Crystal record: Ag4SiGeSe2Te4 (Cm)

This crystal was derived from Ag2GeSeTe2 (Cmc21) by replacing 50% of the Ge by Si in an ordered pattern.

How was it computed?
The geometry is from HSE06 (VASP, 500 eV cutoff) under symmetry constraints. Values from r2SCAN (VASP) and the machine-learned potential PET-OMAD-S follow a separate relaxation.

Computing times, on virtual CPUs of a shared Intel Xeon server
Method | k-points | One run
HSE06 (VASP) | 2×2×2 | not given
r2SCAN (VASP) | 4×4×4 | not given
mBJ (VASP) | 4×4×4 | not given
TASK (GPAW) | 4×4×4 | 2.9 min on 6 CPUs
LC-ωPBE (VASP) | 2×2×2 | not given
G0W0@r2SCAN (VASP) | 2×2×2 | not given
evGW0@r2SCAN (VASP) | 2×2×2 | not given
PET-OMAD-S | n/a | under 1 s on 1 CPU
One run is the wall time to compute the 12-atom cell from scratch, at fixed geometry with those k-points, plus any analysis of its bands, orbitals and charges, which differs between methods. Semilocal runs correct the energies, forces and stresses of HSE06 (VASP) for a coarse k-mesh, and a single run's time leaves them out.

Spin-orbit coupling is left out of the properties listed below, though the crystal holds Te. The HSE06 k-mesh is coarse, which can put its gap about 0.1 eV off.

Where are the atoms?
Monoclinic, Cm (No. 8), with a = 7.560 Å, b = 13.257 Å, c = 6.956 Å, β = 90.5°
Si 2a (0.646, 0, 0.489)
Ge 2a (0.352, 0, 0.987)
Se 2a (0.644, 0, 0.838), 2a (0.362, 0, 0.354)
Ag 4b (0.339, 0.3507, 0.999), 4b (0.163, 0.1527, 0.497)
Te 4b (0.304, 0.3446, 0.395), 4b (0.192, 0.1612, 0.894)

What does the calculation predict?
Property | HSE06 | r2SCAN | PET-OMAD-S
Band gap (eV) | 0.82 | 0.27 | n/a
Formation energy (eV/atom) | −0.200 | −0.140 | −0.055
Volume per atom (Å³) | 29.05 | 28.86 | 27.95
Bulk modulus (GPa) | n/a | n/a | 46

In HSE06 the gap is indirect. The self-consistent evGW0@r2SCAN in the program VASP gives a band gap of 0.86 eV. LC-ωPBE typically makes a semiconductor's gap 4.5 eV too wide. The hybrid LC-ωPBE in the program VASP disagrees on the band gap, giving 5.28 eV. Local-orbital LDA in the program GPAW disagrees on the band gap, giving 0.00 eV.

What is known of its stability?
At 0 K, PET-OMAD-S finds no imaginary vibration in a supercell of 24 atoms.